Relaxed structures: La2AgCuSi2

A uniaxial stress strained La2AgCuSi2 along [0001]. Positive strain is tensile. The atoms and the rest of the lattice relaxed, so that the only stress is the imposed one.

La2AgCuSi2 (P-6m2), -0.8% uniaxial strain along [0001], relaxed in PBEsol (VASP):
{"group": "P-6m2", "cell": {"a": 4.252, "c": 8.334}, "sites": [["Ag", "1a", 0, 0, 0], ["Cu", "1b", 0, 0, 0.5], ["La", "2h", "1/3", "2/3", 0.2579], ["Si", "1e", "2/3", "1/3", 0], ["Si", "1f", "2/3", "1/3", 0.5]]}

La2AgCuSi2 (P-6m2), +0.8% uniaxial strain along [0001], relaxed in PBEsol (VASP):
{"group": "P-6m2", "cell": {"a": 4.236, "c": 8.469}, "sites": [["Ag", "1a", 0, 0, 0], ["Cu", "1b", 0, 0, 0.5], ["La", "2h", "1/3", "2/3", 0.259], ["Si", "1e", "2/3", "1/3", 0], ["Si", "1f", "2/3", "1/3", 0.5]]}

La2AgCuSi2 (P-6m2), +1.6% uniaxial strain along [0001], relaxed in PBEsol (VASP):
{"group": "P-6m2", "cell": {"a": 4.228, "c": 8.536}, "sites": [["Ag", "1a", 0, 0, 0], ["Cu", "1b", 0, 0, 0.5], ["La", "2h", "1/3", "2/3", 0.2596], ["Si", "1e", "2/3", "1/3", 0], ["Si", "1f", "2/3", "1/3", 0.5]]}

La2AgCuSi2 (P-6m2), +1.6% uniaxial strain along [0001], other dimensions held, relaxed in PBEsol (VASP):
{"group": "P-6m2", "cell": {"a": 4.244, "c": 8.536}, "sites": [["Ag", "1a", 0, 0, 0], ["Cu", "1b", 0, 0, 0.5], ["La", "2h", "1/3", "2/3", 0.2593], ["Si", "1e", "2/3", "1/3", 0], ["Si", "1f", "2/3", "1/3", 0.5]]}
